Orthorhombic PbZrO2Se from first principles

This crystal was modelled from PbZrO2S (Amm2; itself made from PbZrO3 by substitution) by replacing S by Se.

Quantum ESPRESSO relaxed the cell in PBE, with PseudoDojo 0.4.1 norm-conserving PBE pseudopotentials, cutoffs of 80 Ry for the orbitals and 320 Ry for the density, and Gaussian smearing of 0.02 eV. That geometry also served for the hybrid HSE06@PBE (GPAW). A copy was also relaxed with the machine-learned potential SevenNet-l3i5.

Computing times, on virtual CPUs of a shared server
Method | k-points | One run
PBE (Quantum ESPRESSO) | 5×7×7 | 2.5 min on 2 CPUs
r2SCAN (VASP) | 5×7×7 | not given
HSE06@PBE (GPAW) | 3×4×4 | not given
SevenNet-l3i5 | n/a | under 1 s on 1 CPU
One run is the wall time to compute the 5-atom cell from scratch, at fixed geometry with those k-points, plus any analysis of its bands, orbitals and charges, which differs between methods.

A machine-learned potential finds that this structure, once disturbed, distorts and gains at least 123 meV per atom. The relaxed crystal lies within 0.1 Å of the higher symmetry P4/mmm. In a test of crystals so near a higher symmetry, about one in twenty had stopped over 1 meV per atom short of its minimum. The HSE06@PBE k-mesh misses a band edge, which was reached by a step of 0.08 eV along the PBE bands. Spin-orbit coupling is left out of the properties listed below, though the crystal holds Pb.

Band gap (eV): PBE gives 1.05, HSE06@PBE gives 1.52
Formation energy (eV/atom): PBE gives −1.837, SevenNet-l3i5 gives −1.791
Volume per atom (Å³): PBE gives 19.29, SevenNet-l3i5 gives 19.41
Harmonic-mean electron mass (m_e): PBE gives 0.143
Harmonic-mean hole mass (m_e): PBE gives 0.19

In PBE the gap is indirect; the valence edge is mainly Se p and Pb s; the conduction edge is mainly Pb p.

At 0 K, SevenNet-l3i5 finds it unstable, with imaginary vibration at the zone centre (down to 151i cm⁻¹).

{"space_group": "Amm2 (No. 38)", "abc_angstrom": [5.529, 5.906, 5.906], "angles": [90, 90, 90], "sites": [["O", "4e", 0.5, 0.2503, 0.2723], ["Se", "2a", 0, 0, 0.5206], ["Zr", "2b", 0.5, 0, 0.5217], ["Pb", "2a", 0, 0, 0.0202]]}

Zr has 4 O at 2.09 and 2 Se at 2.76 Å; Pb has 4 Se at 2.95 to 2.96 Å.